Orthorhombic AuPtCd2Pb2 from first principles

AuPtCd2Pb2 was built from AuCuCd2Pb2 (F222; itself made from Al2Cu by substitution) by replacing Cu by Pt.

Method
PBE: plane-wave DFT (Quantum ESPRESSO), gave the structure
SevenNet-l3i5: machine-learned potential, relaxed for itself

Computing times, on virtual CPUs of a shared server
Method | k-points | One run
PBE (Quantum ESPRESSO) | 8×8×8 | 3.2 min on 8 CPUs
MS2 (VASP) | 8×8×8 | not given
SevenNet-l3i5 | n/a | under 1 s on 1 CPU
One run is the wall time to compute the 6-atom cell from scratch, at fixed geometry with those k-points, plus any analysis of its bands, orbitals and charges, which differs between methods.

The density of states is a broadened average over interpolated bands, and can be 20% or more from the value at the Fermi level itself.

Properties
Property | PBE | SevenNet-l3i5
Formation energy (eV/atom) | −0.114 | −0.165
Volume per atom (Å³) | 23.41 | 24.11
Bulk modulus (GPa) | n/a | 52
Density of states at E_F (states/eV per atom) | 0.49 | n/a
Highest phonon at Γ (cm⁻¹) | n/a | 150

It has no band gap in PBE. Local-orbital AM05 in the program SIESTA disagrees on the bulk modulus, giving 74 GPa.

Stability
At 0 K, local-orbital AM05 in the program SIESTA finds no imaginary vibration at the zone centre.

Structure
The crystal is orthorhombic (F222). Its primitive cell in extended XYZ format, in Å:
6
Lattice="-5.062 -4.9472 0 0 -4.9472 2.8044 -5.062 0 2.8044" pbc="T T T"
Pt -5.062 -4.947 2.804
Cd -9.329 -7.421 4.207
Cd -5.857 -7.421 4.207
Au 0 0 0
Pb -2.531 -0.91 1.402
Pb -2.531 -4.037 1.402